Relaxed structures: NbTe4

In NbTe4, every Te atom was replaced by O, P or I. Each began in the structure of NbTe4, and the atoms and the lattice relaxed within its symmetry.

NbTe4 (P4/mcc), relaxed in PW91 (GPAW):
{"group": "P4/mcc", "cell": {"a": 6.595, "c": 6.928}, "sites": [["Nb", "2a", 0, 0, 0.25], ["Te", "8m", 0.1412, 0.3229, 0.5]]}

NbO4 (P4/mcc), unstable to distortion according to a learned potential, relaxed in PBE (VASP):
{"group": "P4/mcc", "cell": {"a": 4.464, "c": 5.427}, "sites": [["Nb", "2a", 0, 0, 0.25], ["O", "8m", 0.0971, 0.3643, 0.5]]}

NbP4 (P4/mmm), relaxed in PW91 (GPAW):
{"group": "P4/mmm", "cell": {"a": 5.132, "c": 3.199}, "sites": [["Nb", "1b", 0, 0, 0.5], ["P", "4j", 0.2819, 0.2819, 0]]}

NbP4 (P4/mmm), relaxed in r2SCAN (VASP):
{"group": "P4/mmm", "cell": {"a": 5.102, "c": 3.195}, "sites": [["Nb", "1b", 0, 0, 0.5], ["P", "4j", 0.2833, 0.2833, 0]]}

NbI4 (P4/mcc), unstable to distortion according to a learned potential, relaxed in PBE (VASP):
{"group": "P4/mcc", "cell": {"a": 9.006, "c": 6.585}, "sites": [["I", "8m", 0.1037, 0.2512, 0.5], ["Nb", "2a", 0, 0, 0.25]]}
